Relaxed structures: W2SeTe3

Sheets with different numbers of (001) layers were taken from layered W2SeTe3, stacked as in the bulk. Indices refer to the conventional cell of the ordered crystal (Pmc21). On the hexagonal axes of the simpler crystal in which Se and Te aren't told apart, (001) is of the type {0001}. Each sheet stands free in vacuum, and its atoms and in-plane lattice relaxed.

W2SeTe3 (Pmc21), relaxed in rVV10:
{"group": "Pmc2_1", "cell": {"a": 3.534, "b": 6.115, "c": 14.108}, "sites": [["Se", "2a", 0, 0.3343, 0.6312], ["Te", "2a", 0, 0.3352, 0.8814], ["Te", "2b", 0.5, 0.1634, 0.1168], ["Te", "2b", 0.5, 0.1647, 0.3767], ["W", "2a", 0, 0.3385, 0.2467], ["W", "2b", 0.5, 0.1757, 0.7473]]}

A sheet of W2SeTe3 (Pmc21), 1 layer, relaxed in r2SCAN+rVV10:
6
Lattice="3.4757 0 0 0 6.0144 0 0 0 16.7331" pbc="T T F"
Te 1.738 5.03 6.522
Se 0 2.012 6.744
W 1.738 1.052 8.341
W 0 3.983 8.337
Te 1.738 5.029 10.135
Te 0 2.01 10.2

A sheet of W2SeTe3 (Pmc21), 1 layer, relaxed in rVV10:
6
Lattice="3.5301 0 0 0 6.1061 0 0 0 16.7331" pbc="T T F"
Te 1.765 5.106 6.489
Se 0 2.043 6.712
W 1.765 1.07 8.34
W 0 4.042 8.336
Te 0 2.041 10.235
Te 1.765 5.106 10.166

A sheet of W2SeTe3 (Pmc21), 2 layers, relaxed in r2SCAN+rVV10:
12
Lattice="3.4762 0 0 0 6.0156 0 0 0 23.7868" pbc="T T F"
Te 1.738 5.03 6.522
Se 0 2.009 6.747
W 1.738 1.048 8.345
W 0 3.984 8.335
Te 1.738 5.023 10.141
Te 0 2.015 10.201
Te 1.738 0.987 13.581
Se 0 4.005 13.786
W 0 2.038 15.39
W 1.738 4.961 15.393
Te 1.738 0.986 17.185
Te 0 4.008 17.253

A sheet of W2SeTe3 (Pmc21), 2 layers, relaxed in rVV10:
12
Lattice="3.5321 0 0 0 6.1101 0 0 0 23.7868" pbc="T T F"
Te 1.766 5.116 6.483
Se 0 2.047 6.71
W 1.766 1.072 8.339
W 0 4.052 8.328
Te 0 2.054 10.228
Te 1.766 5.107 10.166
Te 1.766 0.996 13.557
Se 0 4.062 13.76
W 0 2.066 15.396
W 1.766 5.03 15.398
Te 1.766 0.995 17.221
Te 0 4.065 17.293

A sheet of W2SeTe3 (Pmc21), 3 layers, relaxed in r2SCAN+rVV10:
18
Lattice="3.4763 0 0 0 6.0161 0 0 0 30.8405" pbc="T T F"
Te 1.738 5.031 6.525
Se 0 2.009 6.75
W 1.738 1.048 8.348
W 0 3.984 8.338
Te 1.738 5.023 10.143
Te 0 2.015 10.204
Te 1.738 0.985 13.581
Se 0 4.006 13.789
W 0 2.036 15.388
W 1.738 4.963 15.397
Te 1.738 0.992 17.19
Te 0 4.002 17.253
Te 1.738 5.031 20.632
Se 0 2.013 20.838
W 1.738 1.057 22.444
W 0 3.98 22.441
Te 1.738 5.031 24.236
Te 0 2.01 24.304

A sheet of W2SeTe3 (Pmc21), 3 layers, relaxed in rVV10:
18
Lattice="3.5328 0 0 0 6.1119 0 0 0 30.8405" pbc="T T F"
Te 1.766 5.113 6.481
Se 0 2.042 6.708
W 1.766 1.067 8.337
W 0 4.049 8.325
Te 0 2.05 10.225
Te 1.766 5.104 10.163
Te 1.766 0.998 13.551
Se 0 4.068 13.758
W 0 2.067 15.388
W 1.766 5.038 15.397
Te 1.766 1.006 17.222
Te 0 4.062 17.287
Te 1.766 5.113 20.614
Se 0 2.046 20.816
W 1.766 1.078 22.454
W 0 4.042 22.452
Te 0 2.043 24.349
Te 1.766 5.113 24.277
